Relaxed structures: Ge2N2O

In Ge2N2O, one Ge atom in 12 was replaced by Ti, W or Ir. All runs used one cell of 30 atoms, in which the atoms and the lattice relaxed.

Ge2N2O (Cm), relaxed in HISS:
{"group": "Cm", "cell": {"a": 5.767, "b": 9.324, "c": 5.106, "beta": 90.01}, "sites": [["Ge", "4b", 0.1522, 0.1767, 0.4957], ["Ge", "4b", 0.3478, 0.3233, 0.9956], ["N", "4b", 0.1254, 0.2141, 0.8416], ["N", "4b", 0.3745, 0.286, 0.3416], ["O", "2a", 0.2265, 0, 0.4247], ["O", "2a", 0.2738, 0.5, 0.9241]]}

Ti substituting for Ge in Ge2N2O (Cm), 1 in 12, relaxed in HSE06:
30
Lattice="-4.7119 2.8964 -5.1486 4.7167 2.9012 -5.1503 -0.0021 -5.8202 -5.1621" pbc="T T T"
Ge -1.65 -0.911 -12.882
Ge 1.673 -0.907 -12.865
O 0.009 -1.338 -12.507
Ti -3.089 -1.998 -10.286
Ge 2.967 -2.035 -10.284
Ge -1.621 0.89 -10.289
Ge 1.667 0.883 -10.291
O 0.024 1.403 -9.963
N -1.953 -0.708 -9.467
N 1.933 -0.749 -9.494
Ge -1.63 -0.888 -7.69
Ge 1.66 -0.902 -7.696
Ge -3.039 1.993 -7.721
Ge 3.064 2.001 -7.701
O 0.014 -1.337 -7.271
N -2.68 -2.191 -6.921
N 2.709 -2.195 -6.923
N -2.008 0.719 -6.898
N 2.024 0.715 -6.913
N -2.685 3.615 -6.948
N 2.686 3.614 -6.907
Ge -1.652 0.864 -5.118
Ge 1.658 0.866 -5.131
O -0.087 -4.519 -4.767
O 0.005 1.313 -4.754
N 2.011 -0.755 -4.358
N -1.984 -0.764 -4.339
N -2.674 2.158 -4.326
N 2.68 2.164 -4.343
O 0.01 -1.333 -2.193

Ti substituting for Ge in Ge2N2O (Cm), 1 in 12, relaxed in PBEsol (doubtful: it relaxed to a cell whose proportions differ from the given one's by over 8%):
30
Lattice="-4.709 2.8937 -5.1465 4.7118 2.8989 -5.1462 -0.0034 -5.8201 -5.1619" pbc="T T T"
Ge -1.641 -0.922 -12.883
Ge 1.658 -0.915 -12.867
O 0.007 -1.402 -12.464
Ti -3.097 -1.989 -10.29
Ge 2.967 -2.03 -10.286
Ge -1.609 0.893 -10.29
Ge 1.652 0.888 -10.29
O 0.023 1.466 -9.92
N 1.888 -0.763 -9.508
N -1.92 -0.72 -9.479
Ge -1.618 -0.897 -7.692
Ge 1.647 -0.911 -7.696
Ge -3.05 1.983 -7.721
Ge 3.069 1.993 -7.7
O 0.013 -1.398 -7.223
N -2.715 3.621 -6.96
N -2.714 -2.18 -6.937
N 2.741 -2.186 -6.938
N -1.973 0.729 -6.911
N 1.984 0.724 -6.926
N 2.716 3.624 -6.921
Ge -1.642 0.869 -5.119
Ge 1.644 0.868 -5.132
O -0.089 -4.483 -4.729
O 0.003 1.365 -4.702
N -1.946 -0.779 -4.355
N 1.97 -0.772 -4.375
N 2.71 2.151 -4.359
N -2.697 2.154 -4.34
O 0.009 -1.385 -2.138

Ti substituting for Ge in Ge2N2O (Cm), 1 in 12, relaxed in r2SCAN:
30
Lattice="-4.7008 2.8894 -5.1406 4.7061 2.8946 -5.1425 -0.0022 -5.8102 -5.1563" pbc="T T T"
Ge -1.639 -0.916 -12.868
Ge 1.663 -0.913 -12.851
O 0.009 -1.374 -12.466
Ti -3.089 -1.988 -10.275
Ge 2.962 -2.028 -10.273
Ge -1.606 0.891 -10.278
Ge 1.656 0.883 -10.279
O 0.026 1.444 -9.93
N 1.892 -0.76 -9.494
N -1.914 -0.716 -9.463
Ge -1.617 -0.893 -7.681
Ge 1.649 -0.907 -7.687
Ge -3.038 1.982 -7.712
Ge 3.064 1.991 -7.691
O 0.015 -1.373 -7.231
N -2.702 3.615 -6.953
N -2.699 -2.18 -6.924
N 2.728 -2.184 -6.926
N -1.977 0.724 -6.898
N 1.993 0.72 -6.914
N 2.704 3.614 -6.908
Ge -1.642 0.862 -5.112
Ge 1.648 0.865 -5.126
O -0.096 -4.472 -4.731
O 0.005 1.341 -4.719
N 1.98 -0.767 -4.364
N -1.95 -0.777 -4.344
N -2.691 2.141 -4.329
N 2.7 2.149 -4.35
O 0.011 -1.359 -2.154

Ti substituting for Ge in Ge2N2O (Cm), 1 in 12, relaxed in HISS:
30
Lattice="-4.6937 2.884 -5.1208 4.7004 2.8894 -5.1239 -0.0016 -5.7957 -5.1349" pbc="T T T"
Ge -1.649 -0.901 -12.81
Ge 1.676 -0.899 -12.795
O 0.011 -1.291 -12.462
Ti -3.074 -1.996 -10.229
Ge 2.949 -2.032 -10.227
Ge -1.62 0.881 -10.234
Ge 1.67 0.873 -10.235
O 0.026 1.359 -9.935
N -1.96 -0.699 -9.408
N 1.951 -0.74 -9.435
Ge 1.663 -0.892 -7.653
Ge -3.019 1.989 -7.678
Ge 3.047 1.998 -7.659
Ge -1.63 -0.881 -7.646
O 0.016 -1.291 -7.252
N -2.646 -2.19 -6.875
N 2.678 -2.191 -6.878
N -2.023 0.708 -6.853
N 2.042 0.705 -6.867
N -2.652 3.593 -6.905
N 2.652 3.59 -6.862
Ge -1.652 0.854 -5.09
Ge 1.661 0.857 -5.103
O -0.091 -4.524 -4.76
O 0.006 1.269 -4.755
N -1.999 -0.754 -4.307
N 2.028 -0.744 -4.326
N -2.647 2.147 -4.294
N 2.648 2.161 -4.31
O 0.011 -1.288 -2.205

W substituting for Ge in Ge2N2O (Cm), 1 in 12, spin-polarized, relaxed in HSE06:
30
Lattice="-4.7497 2.9089 -5.1454 4.7428 2.8835 -5.1534 0.0199 -5.8412 -5.1768" pbc="T T T"
Ge -1.636 -0.939 -12.893
Ge 1.719 -0.944 -12.905
O 0.04 -1.311 -12.549
Ge 2.893 -2.067 -10.303
W -3.209 -1.936 -10.271
Ge -1.601 0.889 -10.306
Ge 1.68 0.857 -10.303
O 0.043 1.425 -10.016
N 1.864 -0.79 -9.504
N -1.921 -0.712 -9.46
Ge -1.602 -0.917 -7.676
Ge 1.676 -0.935 -7.692
Ge -3.025 1.975 -7.721
Ge 3.102 1.972 -7.703
O 0.037 -1.354 -7.228
N -2.657 -2.223 -6.925
N 2.733 -2.235 -6.937
N -2.015 0.686 -6.9
N 2.074 0.675 -6.914
N -2.625 3.57 -6.942
N 2.66 3.574 -6.911
Ge -1.651 0.849 -5.124
Ge 1.679 0.831 -5.137
O -0.214 -4.367 -4.794
O 0.021 1.273 -4.775
N 2.047 -0.788 -4.369
N -1.978 -0.787 -4.338
N -2.673 2.146 -4.347
N 2.694 2.145 -4.348
O 0.038 -1.279 -2.172

W substituting for Ge in Ge2N2O (Cm), 1 in 12, spin-polarized, relaxed in PBEsol (doubtful: it relaxed to a cell whose proportions differ from the given one's by over 8%):
30
Lattice="-4.7538 2.9132 -5.1538 4.731 2.8849 -5.1489 0.0146 -5.8421 -5.176" pbc="T T T"
Ge -1.644 -0.94 -12.899
Ge 1.683 -0.948 -12.908
O 0.018 -1.39 -12.503
Ge 2.885 -2.061 -10.309
W -3.221 -1.931 -10.263
Ge -1.601 0.908 -10.319
Ge 1.656 0.868 -10.305
O 0.033 1.485 -9.961
N 1.819 -0.797 -9.521
N -1.928 -0.719 -9.488
Ge -1.599 -0.921 -7.687
Ge 1.657 -0.94 -7.697
Ge -3.046 1.974 -7.729
Ge 3.101 1.966 -7.707
O 0.028 -1.424 -7.199
N 2.77 -2.214 -6.958
N -2.708 -2.205 -6.95
N -1.977 0.708 -6.926
N 2.021 0.691 -6.931
N -2.684 3.593 -6.939
N 2.69 3.591 -6.929
Ge 1.659 0.842 -5.139
Ge -1.643 0.857 -5.134
O -0.207 -4.325 -4.778
O 0.014 1.342 -4.719
N -1.943 -0.797 -4.36
N 2.003 -0.796 -4.383
N 2.727 2.135 -4.363
N -2.717 2.152 -4.377
O 0.034 -1.351 -2.126

W substituting for Ge in Ge2N2O (Cm), 1 in 12, spin-polarized, relaxed in r2SCAN:
30
Lattice="-4.7358 2.9037 -5.137 4.7302 2.8786 -5.146 0.0202 -5.8292 -5.1679" pbc="T T T"
Ge -1.624 -0.941 -12.874
Ge 1.706 -0.949 -12.886
O 0.04 -1.354 -12.493
Ge 2.895 -2.056 -10.287
Ge -1.585 0.899 -10.295
Ge 1.67 0.861 -10.29
W -3.204 -1.925 -10.248
O 0.048 1.468 -9.975
N 1.826 -0.797 -9.503
N -1.892 -0.714 -9.458
Ge -1.588 -0.92 -7.667
Ge 1.666 -0.937 -7.685
Ge -3.023 1.967 -7.712
Ge 3.103 1.963 -7.693
O 0.039 -1.394 -7.193
N -2.678 -2.208 -6.929
N 2.755 -2.219 -6.941
N -1.977 0.696 -6.902
N 2.038 0.685 -6.916
N -2.649 3.575 -6.941
N 2.689 3.579 -6.911
Ge 1.668 0.836 -5.131
Ge -1.64 0.85 -5.118
O -0.218 -4.314 -4.747
O 0.021 1.312 -4.734
N 2.015 -0.794 -4.375
N -2.703 2.128 -4.354
N 2.72 2.133 -4.355
N -1.942 -0.797 -4.343
O 0.039 -1.323 -2.141

W substituting for Ge in Ge2N2O (Cm), 1 in 12, spin-polarized, relaxed in HISS:
30
Lattice="-4.7306 2.8953 -5.1171 4.7299 2.8709 -5.1303 0.0222 -5.8156 -5.1514" pbc="T T T"
Ge -1.629 -0.93 -12.828
Ge 1.729 -0.938 -12.838
O 0.048 -1.258 -12.514
Ge 1.686 0.848 -10.251
Ge -1.596 0.878 -10.251
Ge 2.879 -2.064 -10.249
W -3.191 -1.935 -10.222
O 0.049 1.386 -9.994
N 1.881 -0.782 -9.449
N -1.915 -0.704 -9.401
Ge 1.681 -0.927 -7.651
Ge -3.002 1.969 -7.679
Ge 3.09 1.967 -7.662
Ge -1.599 -0.908 -7.633
O 0.042 -1.306 -7.204
N -2.623 -2.219 -6.881
N 2.702 -2.235 -6.893
N -2.03 0.674 -6.854
N 2.097 0.664 -6.871
N 2.629 3.548 -6.867
N -2.59 3.55 -6.91
Ge -1.65 0.838 -5.094
Ge 1.684 0.82 -5.11
O -0.22 -4.374 -4.786
O 0.025 1.228 -4.782
N -1.989 -0.78 -4.306
N 2.063 -0.782 -4.339
N -2.64 2.133 -4.31
N 2.664 2.139 -4.319
O 0.04 -1.225 -2.18

Ir substituting for Ge in Ge2N2O (Cm), 1 in 12, spin-polarized, relaxed in HSE06:
30
Lattice="-4.6954 2.9544 -5.064 4.7446 2.8306 -5.1789 0.1371 -5.8309 -5.1478" pbc="T T T"
Ge 1.884 -0.96 -12.87
Ge -1.445 -0.909 -12.778
O 0.223 -1.34 -12.482
Ge 1.741 0.833 -10.269
Ir -3.159 -2.003 -10.235
Ge 3.082 -2.042 -10.247
Ge -1.562 0.878 -10.229
O 0.101 1.345 -9.901
N 1.964 -0.814 -9.495
N -1.927 -0.722 -9.42
Ge 1.741 -0.955 -7.696
Ge -1.551 -0.917 -7.653
Ge -2.928 1.989 -7.651
Ge 3.159 1.963 -7.685
O 0.099 -1.368 -7.249
N 2.806 -2.252 -6.949
N -2.575 -2.191 -6.854
N -1.917 0.688 -6.873
N 2.123 0.663 -6.914
N 2.758 3.58 -6.899
N -2.456 3.539 -6.821
Ge 1.741 0.829 -5.141
Ge -1.567 0.873 -5.103
O 0.098 1.295 -4.735
O -0.075 -4.182 -4.597
N 2.078 -0.799 -4.375
N 2.768 2.132 -4.355
N -1.924 -0.74 -4.292
N -2.63 2.15 -4.336
O 0.088 -1.238 -2.107

Ir substituting for Ge in Ge2N2O (Cm), 1 in 12, spin-polarized, relaxed in PBEsol (doubtful: it relaxed to a cell whose proportions differ from the given one's by over 8%):
30
Lattice="-4.6943 2.9615 -5.0652 4.7191 2.826 -5.1641 0.1351 -5.8416 -5.1452" pbc="T T T"
Ge 1.847 -0.983 -12.864
Ge -1.456 -0.921 -12.759
O 0.199 -1.422 -12.413
Ge 1.712 0.83 -10.262
Ir -3.185 -2 -10.207
Ge 3.071 -2.044 -10.241
Ge -1.566 0.897 -10.224
O 0.09 1.397 -9.839
N 1.911 -0.834 -9.5
N -1.927 -0.719 -9.434
Ge 1.717 -0.967 -7.688
Ge -1.546 -0.924 -7.659
Ge 3.147 1.95 -7.679
Ge -2.946 1.982 -7.645
O 0.088 -1.443 -7.209
N 2.835 -2.24 -6.956
N -2.613 -2.187 -6.877
N -1.875 0.702 -6.891
N 2.061 0.673 -6.92
N 2.774 3.587 -6.904
N -2.507 3.545 -6.803
Ge 1.718 0.842 -5.131
Ge -1.559 0.878 -5.107
O 0.089 1.361 -4.674
O -0.069 -4.117 -4.584
N 2.037 -0.8 -4.379
N -2.688 2.131 -4.369
N 2.795 2.127 -4.356
N -1.886 -0.756 -4.313
O 0.08 -1.341 -2.082

Ir substituting for Ge in Ge2N2O (Cm), 1 in 12, spin-polarized, relaxed in r2SCAN:
30
Lattice="-4.6814 2.9524 -5.0538 4.7319 2.8218 -5.1737 0.1439 -5.8205 -5.1403" pbc="T T T"
Ge 1.881 -0.969 -12.855
Ge -1.424 -0.91 -12.758
O 0.231 -1.382 -12.43
Ge 1.734 0.833 -10.258
Ir -3.161 -1.991 -10.213
Ge 3.089 -2.031 -10.232
Ge -1.546 0.888 -10.217
O 0.108 1.382 -9.861
N 1.93 -0.824 -9.495
N -1.888 -0.724 -9.419
Ge 1.734 -0.958 -7.689
Ge 3.161 1.953 -7.677
Ge -1.534 -0.918 -7.644
Ge -2.924 1.98 -7.643
O 0.104 -1.407 -7.215
N 2.831 -2.238 -6.952
N -2.59 -2.177 -6.857
N -1.876 0.699 -6.875
N 2.091 0.671 -6.916
N 2.784 3.582 -6.898
N -2.476 3.54 -6.82
Ge 1.734 0.835 -5.135
Ge -1.551 0.876 -5.097
O 0.103 1.334 -4.699
O -0.077 -4.124 -4.556
N 2.05 -0.804 -4.382
N 2.795 2.122 -4.361
N -1.888 -0.748 -4.295
N -2.66 2.125 -4.343
O 0.089 -1.291 -2.087

Ir substituting for Ge in Ge2N2O (Cm), 1 in 12, spin-polarized, relaxed in HISS:
30
Lattice="-4.6746 2.9414 -5.0331 4.7355 2.8163 -5.1593 0.1445 -5.7983 -5.1197" pbc="T T T"
Ge 1.906 -0.946 -12.804
Ge -1.426 -0.895 -12.713
O 0.242 -1.284 -12.45
Ir -3.134 -2 -10.191
Ge 3.072 -2.036 -10.193
Ge 1.754 0.827 -10.216
Ge -1.552 0.865 -10.173
O 0.111 1.306 -9.877
N 1.985 -0.803 -9.439
N -1.926 -0.717 -9.361
Ge 1.751 -0.945 -7.656
Ge -1.544 -0.906 -7.607
Ge -2.899 1.988 -7.609
Ge 3.153 1.961 -7.644
O 0.108 -1.313 -7.226
N 2.781 -2.249 -6.907
N 2.154 0.652 -6.873
N 2.732 3.557 -6.859
N -2.536 -2.181 -6.803
N -1.931 0.68 -6.825
N -2.419 3.525 -6.79
Ge 1.749 0.814 -5.117
Ge -1.563 0.866 -5.071
O 0.105 1.248 -4.747
O -0.075 -4.196 -4.579
N 2.094 -0.797 -4.349
N -1.93 -0.73 -4.255
N 2.739 2.123 -4.33
N -2.582 2.152 -4.295
O 0.096 -1.16 -2.098
